Crystal record: ZrPdSi2 (Pmn21)

ZrPdSi2 was modelled from ZrPtSi2 (Pmn21; itself made from PtSi by substitution) by replacing Pt by Pd.

Structure relaxed by PBEsol in the program VASP. Relaxed separately: the machine-learned potential PET-OMAD-S.

Computing times, on virtual CPUs of a shared server
Method | k-points | One run
PBEsol (VASP) | 10×7×8 | 4.1 min on 2 CPUs
LAK (VASP) | 10×7×8 | 6.3 min on 6 CPUs
PET-OMAD-S | n/a | under 1 s on 1 CPU
One run is the wall time to compute the 8-atom cell from scratch, at fixed geometry with those k-points, plus any analysis of its bands, orbitals and charges, which differs between methods.

The density of states is a broadened average over interpolated bands, and can be 20% or more from the value at the Fermi level itself. The k-mesh alone can make changes of about 3% in the density of states, so its trend here is hardly resolved.

The crystal is orthorhombic (Pmn21). Its primitive cell in POSCAR format:
ZrPdSi2
1.0
4.0017 0 0
0 5.8435 0
0 0 5.2698
Si Zr Pd
4 2 2
Direct
0.5 0.2313 0.8589
0 0.3438 0.1391
0.5 0.6562 0.6391
0 0.7687 0.3589
0.5 0.0897 0.3638
0 0.9103 0.8638
0 0.4013 0.6382
0.5 0.5987 0.1382

Formation energy (eV/atom): PBEsol gives −0.737, PET-OMAD-S gives −0.744
Volume per atom (Å³): PBEsol gives 15.40, PET-OMAD-S gives 15.39
Bulk modulus (GPa): PET-OMAD-S gives 151
Density of states within 0.4 eV of E_F (states/eV per atom): PBEsol gives 0.32

It has no band gap in PBEsol.

At 0 K, PET-OMAD-S finds no imaginary vibration in a supercell of 64 atoms.